Relaxed structures: HfZrN2Br2

In HfZrN2Br2, a fraction x of the Zr atoms was replaced by Ti. Every composition used one cell of 12 atoms with 2 of these sites, and the atoms and the lattice relaxed.

HfZrN2Br2 (Pmm2), relaxed in PBE+D3(BJ) (VASP):
{"group": "Pmm2", "cell": {"a": 3.578, "b": 4.106, "c": 8.643}, "sites": [["Br", "1a", 0, 0, 0.6567], ["Br", "1d", 0.5, 0.5, 0.3399], ["Hf", "1b", 0, 0.5, 0.1008], ["N", "1a", 0, 0, 0.0364], ["N", "1d", 0.5, 0.5, 0.9672], ["Zr", "1c", 0.5, 0, 0.8989]]}

HfTiN2Br2 (Pmm2), relaxed in PBE+D3(BJ) (VASP):
{"group": "Pmm2", "cell": {"a": 3.456, "b": 4.018, "c": 8.448}, "sites": [["Br", "1a", 0, 0, 0.6716], ["Br", "1d", 0.5, 0.5, 0.3436], ["Hf", "1b", 0, 0.5, 0.0966], ["N", "1a", 0, 0, 0.0302], ["N", "1d", 0.5, 0.5, 0.9528], ["Ti", "1c", 0.5, 0, 0.9052]]}
